Computed properties of Sc2AsSb (P4/mmm)

This crystal was derived from Sc2AsSb (P63/mmc) by relaxing it anew from a structure of space group P4/mmm.

Method
VASP relaxed the cell in r2SCAN, with PBE PAW potentials (Sc_sv, As, Sb), a 450 eV cutoff, Gaussian smearing of 0.1 eV. That geometry also served for RPA@r2SCAN (VASP). A copy was also relaxed with PBEsol (VASP) and the machine-learned potential MACE-MPA-0.

Computing times, on virtual CPUs of a shared Intel Xeon server
Method | k-points | One run
r2SCAN (VASP) | 9×9×6 | 2.7 min on 1 CPU
PBEsol (VASP) | 9×9×6 | 64 s on 1 CPU
r2SCAN+SOC (VASP) | 9×9×6 | 6.7 min on 2 CPUs
TM (VASP) | 9×9×6 | 1.7 min on 1 CPU
HSE06 (VASP) | 8×8×6 | 4.5 min on 16 CPUs
HSE03 (VASP) | 8×8×6 | 4.4 min on 16 CPUs
RPA@r2SCAN (VASP) | n/a | 59 min on 16 CPUs
MACE-MPA-0 | n/a | under 1 s on 1 CPU
One run is the wall time to compute the 4-atom cell from scratch, at fixed geometry with those k-points, plus any analysis of its bands, orbitals and charges, which differs between methods. HSE06 (VASP) takes its exact exchange from every second k-point along each axis. HSE03 (VASP) takes its exact exchange from every second k-point along each axis. The RPA's time for a cell covers about twenty starts of its program, on the primitive cell and several k-meshes, which count as one run.

The RPA's numerical error is about 5 meV per atom in a crystal with a clear gap and 15 in one without, or at times three times that, so it doesn't resolve smaller differences. The density of states is a broadened average over interpolated bands, and can be 20% or more from the value at the Fermi level itself.

Structure
Tetragonal, P4/mmm (No. 123), with a = 4.029 Å, c = 5.703 Å
Sc 1a (0, 0, 0), 1d (1/2, 1/2, 1/2)
As 1c (1/2, 1/2, 0)
Sb 1b (0, 0, 1/2)

Properties
Property | r2SCAN | PBEsol | RPA@r2SCAN | MACE-MPA-0
Formation energy (eV/atom) | −1.302 | −1.131 | −1.209 | −1.088
Volume per atom (Å³) | 23.14 | 22.26 | n/a | 23.25
Bulk modulus (GPa) | 79 | 80 | n/a | 72
Density of states at E_F (states/eV per atom) | 0.11 | 0.15 | n/a | n/a
Shear modulus (GPa) | 49 | 46 | n/a | 46
Debye temperature from elasticity (K) | 358 | 344 | n/a | 345
Highest phonon at Γ (cm⁻¹) | n/a | 272 | n/a | 251

It has no band gap in r2SCAN, and the states at the Fermi level are mainly Sc d. It has none in HSE06 or HSE03 either.

Stability
At 0 K, PBEsol finds no imaginary vibration at the zone centre. In r2SCAN another structure, of space group P63/mmc, lies 59 meV/atom lower. In RPA@r2SCAN (VASP), at the r2SCAN geometry, another structure, of space group P63/mmc, lies 59 meV/atom lower.